Computed properties of Na2CdSnO4 (C2/m)

The starting structure is that of NaCoO2 (R-3m), with Co replaced by equal parts of Cd and Sn in one ordered arrangement.

Method
We optimised the atoms and lattice with plane-wave PBEsol in Quantum ESPRESSO, keeping the symmetry. We then ran the hybrid PBE0@PBE (GPAW) on the result. For comparison we relaxed it with the machine-learned potential SevenNet-0.

Computing times, on virtual CPUs of a shared server
Method | k-points | One run
PBEsol (Quantum ESPRESSO) | 8×8×5 | 2 min on 8 CPUs
mBJ (VASP) | 8×8×5 | not given
PBE0@PBE (GPAW) | 5×5×3 | not given
SevenNet-0 | n/a | under 1 s on 1 CPU
One run is the wall time to compute the 8-atom cell from scratch, at fixed geometry with those k-points, plus any analysis of its bands, orbitals and charges, which differs between methods.

Structure
data_Na2CdSnO4
_symmetry_space_group_name_H-M 'C2/m'
_symmetry_Int_Tables_number 12
_cell_length_a 11.037
_cell_length_b 3.221
_cell_length_c 5.72
_cell_angle_alpha 90
_cell_angle_beta 100.94
_cell_angle_gamma 90
loop_
_atom_site_label
_atom_site_fract_x
_atom_site_fract_y
_atom_site_fract_z
O1 0.1088 0 0.8372
O2 0.3934 0 0.6052
Na1 0.2461 0 0.2414
Cd1 0 0.5 0
Sn1 0 0 0.5

Na has 6 O at 2.37 to 2.51 Å; Cd has 6 O at 2.31 to 2.34 Å; Sn has 6 O at 2.07 to 2.15 Å.

Properties
Band gap (eV): PBEsol gives 1.28, PBE0@PBE gives 3.56
Formation energy (eV/atom): PBEsol gives −1.594, SevenNet-0 gives −1.578
Volume per atom (Å³): PBEsol gives 12.48, SevenNet-0 gives 13.00
Bulk modulus (GPa): SevenNet-0 gives 89

In PBEsol the gap is indirect; the valence edge is mainly O p.

Stability
At 0 K, SevenNet-0 finds no imaginary vibration in a supercell of 64 atoms.